Relaxed structures: TaWAl10

In TaWAl10, every Ta atom was replaced by Ti or Nb. Each began in the structure of TaWAl10, and the atoms and the lattice relaxed within its symmetry.

TaWAl10 (P312), relaxed in rSCAN (VASP):
{"group": "P312", "cell": {"a": 4.909, "c": 8.891}, "sites": [["Al", "1a", 0, 0, 0], ["Al", "1b", 0, 0, 0.5], ["Al", "1c", "1/3", "2/3", 0], ["Al", "1f", "2/3", "1/3", 0.5], ["Al", "6l", 0.338, 0.0057, 0.7517], ["Ta", "1d", "1/3", "2/3", 0.5], ["W", "1e", "2/3", "1/3", 0]]}

TiWAl10 (P312), spin-polarized, relaxed in PBE (Quantum ESPRESSO):
{"group": "P312", "cell": {"a": 4.935, "c": 9.013}, "sites": [["Al", "1a", 0, 0, 0], ["Al", "1b", 0, 0, 0.5], ["Al", "1c", "1/3", "2/3", 0], ["Al", "1f", "2/3", "1/3", 0.5], ["Al", "6l", 0.3389, 0.0045, 0.7519], ["Ti", "1d", "1/3", "2/3", 0.5], ["W", "1e", "2/3", "1/3", 0]]}

TiWAl10 (P312), spin-polarized, relaxed in rSCAN (VASP):
{"group": "P312", "cell": {"a": 4.897, "c": 8.941}, "sites": [["Al", "1a", 0, 0, 0], ["Al", "1b", 0, 0, 0.5], ["Al", "1c", "1/3", "2/3", 0], ["Al", "1f", "2/3", "1/3", 0.5], ["Al", "6l", 0.3389, 0.0055, 0.7525], ["Ti", "1d", "1/3", "2/3", 0.5], ["W", "1e", "2/3", "1/3", 0]]}

NbWAl10 (P312), relaxed in rSCAN (VASP):
{"group": "P312", "cell": {"a": 4.914, "c": 8.901}, "sites": [["Al", "1a", 0, 0, 0], ["Al", "1b", 0, 0, 0.5], ["Al", "1c", "1/3", "2/3", 0], ["Al", "1f", "2/3", "1/3", 0.5], ["Al", "6l", 0.3376, 0.0066, 0.7519], ["Nb", "1d", "1/3", "2/3", 0.5], ["W", "1e", "2/3", "1/3", 0]]}
